HfWSiPd (Pmmm)

HfWSiPd was derived from HfTiSiGe (Pmm2; itself made from TiSi by substitution) by replacing Ti by W, then replacing Ge by Pd.

Method
Structure relaxed by PBE in a DFT program. Relaxed separately: the machine-learned potential PET-OMAD-S.

Computing times, on virtual CPUs of a shared Intel Xeon (Granite Rapids) server
Method | k-points | One run
PBE | 10×9×7 | 34 s on 1 CPU
r2SCAN | 10×9×7 | 74 s on 1 CPU
PET-OMAD-S | n/a | under 1 s on 1 CPU
One run is the wall time to compute the 4-atom cell from scratch, at fixed geometry with those k-points, plus any analysis of its bands, orbitals and charges, which differs between methods.

A machine-learned potential finds that this structure, once disturbed, distorts and gains at least 42 meV per atom. The density of states is a broadened average over interpolated bands, and can be 20% or more from the value at the Fermi level itself. The Fermi velocity is from interpolated bands, which at times puts it 10 to 20% too low.

Properties
Property | Method and value
Formation energy (eV/atom) | PBE gives −0.273, PET-OMAD-S gives −0.357
Volume per atom (Å³) | PBE gives 16.14, PET-OMAD-S gives 15.60
Bulk modulus (GPa) | PBE gives 185, PET-OMAD-S gives 194
Density of states at E_F (states/eV per atom) | PBE gives 0.55
Shear modulus (GPa) | PBE gives 71, PET-OMAD-S gives 81
Debye temperature from elasticity (K) | PBE gives 311, PET-OMAD-S gives 330
Highest phonon at Γ (cm⁻¹) | PBE gives 266, PET-OMAD-S gives 299
Mean Fermi velocity (10⁵ m/s) | PBE gives 3.3

It has no band gap in PBE.

Stability
At 0 K, PBE finds no imaginary vibration at the zone centre, though PET-OMAD-S finds it unstable, with imaginary vibration in a supercell of 32 atoms (down to 51i cm⁻¹).

Structure
The crystal is orthorhombic (Pmmm). Its primitive cell in extended XYZ format, in Å:
4
Lattice="3.4772 0 0 0 4.2334 0 0 0 4.3848" pbc="T T T"
Si 0 2.117 2.415
W 1.739 0 2.415
Pd 1.739 2.117 0.223
Hf 0 0 0.223